Relaxed structures: Be5Sc

Biaxial strain was applied to Be5Sc in the (0001) plane. Positive strain is tensile. The atoms and the rest of the lattice relaxed, so that the only stress is the imposed one.

Be5Sc (P6/mmm), -0.5% biaxial strain in the (0001) plane, relaxed in r2SCAN (VASP):
{"group": "P6/mmm", "cell": {"a": 4.514, "c": 3.519}, "sites": [["Be", "2c", "1/3", "2/3", 0], ["Be", "3g", 0, 0.5, 0.5], ["Sc", "1a", 0, 0, 0]]}

Be5Sc (P6/mmm), -0.5% biaxial strain in the (0001) plane, relaxed in LDA (VASP):
{"group": "P6/mmm", "cell": {"a": 4.431, "c": 3.475}, "sites": [["Be", "2c", "1/3", "2/3", 0], ["Be", "3g", 0, 0.5, 0.5], ["Sc", "1a", 0, 0, 0]]}

Be5Sc (P6/mmm), -1% biaxial strain in the (0001) plane, relaxed in r2SCAN (VASP):
{"group": "P6/mmm", "cell": {"a": 4.492, "c": 3.525}, "sites": [["Be", "2c", "1/3", "2/3", 0], ["Be", "3g", 0, 0.5, 0.5], ["Sc", "1a", 0, 0, 0]]}

Be5Sc (P6/mmm), -1% biaxial strain in the (0001) plane, relaxed in LDA (VASP):
{"group": "P6/mmm", "cell": {"a": 4.408, "c": 3.482}, "sites": [["Be", "2c", "1/3", "2/3", 0], ["Be", "3g", 0, 0.5, 0.5], ["Sc", "1a", 0, 0, 0]]}

Be5Sc (P6/mmm), -1.5% biaxial strain in the (0001) plane, relaxed in r2SCAN (VASP):
{"group": "P6/mmm", "cell": {"a": 4.469, "c": 3.532}, "sites": [["Be", "2c", "1/3", "2/3", 0], ["Be", "3g", 0, 0.5, 0.5], ["Sc", "1a", 0, 0, 0]]}

Be5Sc (P6/mmm), -1.5% biaxial strain in the (0001) plane, relaxed in LDA (VASP):
{"group": "P6/mmm", "cell": {"a": 4.386, "c": 3.489}, "sites": [["Be", "2c", "1/3", "2/3", 0], ["Be", "3g", 0, 0.5, 0.5], ["Sc", "1a", 0, 0, 0]]}

Be5Sc (P6/mmm), -1.5% biaxial strain in the (0001) plane, other dimensions held, relaxed in r2SCAN (VASP):
{"group": "P6/mmm", "cell": {"a": 4.469, "c": 3.513}, "sites": [["Be", "2c", "1/3", "2/3", 0], ["Be", "3g", 0, 0.5, 0.5], ["Sc", "1a", 0, 0, 0]]}

Be5Sc (P6/mmm), -1.5% biaxial strain in the (0001) plane, other dimensions held, relaxed in LDA (VASP):
{"group": "P6/mmm", "cell": {"a": 4.386, "c": 3.467}, "sites": [["Be", "2c", "1/3", "2/3", 0], ["Be", "3g", 0, 0.5, 0.5], ["Sc", "1a", 0, 0, 0]]}
